Computed properties of Sc4SiPS2 (I-4m2)

The starting structure is a calculated one from the Alexandria database (agm004854752).

Method
The geometry is from r2SCAN (our DFT code, 500 eV cutoff) under symmetry constraints. Values from PBEsol (our DFT code) and the machine-learned potential MACE-MPA-0 follow a separate relaxation.

Computing times, on virtual CPUs of a shared Intel Xeon server
Method | k-points | One run
r2SCAN (our DFT code) | 9×9×9 | 2.8 min on 1 CPU
r2SCAN (VASP) | 9×9×9 | not given
PBEsol (our DFT code) | 9×9×9 | 88 s on 1 CPU
r2SCAN+rVV10 (our DFT code) | 9×9×9 | 3 min on 1 CPU
HSE06 (our DFT code) | 9×9×9 | 2.1 min on 12 CPUs
HISS (our DFT code) | 9×9×9 | 2 min on 12 CPUs
MACE-MPA-0 | n/a | under 1 s on 1 CPU
One run is the wall time to compute the 8-atom cell from scratch, at fixed geometry with those k-points, plus any analysis of its bands, orbitals and charges, which differs between methods.

The formation energy's elemental references include orthorhombic P and the S8 molecule. The density of states is a broadened average over interpolated bands, and can be 20% or more from the value at the Fermi level itself.

Structure
The crystal is tetragonal, I-4m2 (No. 119), with a = 5.304 Å, c = 10.639 Å. Its sites are Si 2a (0, 0, 0); P 2d (1/2, 0, 1/4); S 2b (0, 0, 1/2), 2c (0, 1/2, 1/4); Sc 4e (0, 0, 0.2484), 4f (1/2, 0, 0.0032).

Properties
Property | r2SCAN | PBEsol | MACE-MPA-0
Formation energy (eV/atom) | −1.748 | −1.620 | −1.518
Volume per atom (Å³) | 18.71 | 17.99 | 18.61
Bulk modulus (GPa) | n/a | 100 | 88
Density of states at E_F (states/eV per atom) | 0.23 | 0.24 | n/a
Shear modulus (GPa) | n/a | 66 | 63
Debye temperature from elasticity (K) | n/a | 549 | 536
Highest phonon at Γ (cm⁻¹) | n/a | 375 | 347

It has no band gap in r2SCAN, and the states at the Fermi level are mainly Sc d. It has none in HSE06 or HISS either.

Stability
At 0 K, PBEsol finds no imaginary vibration at the zone centre.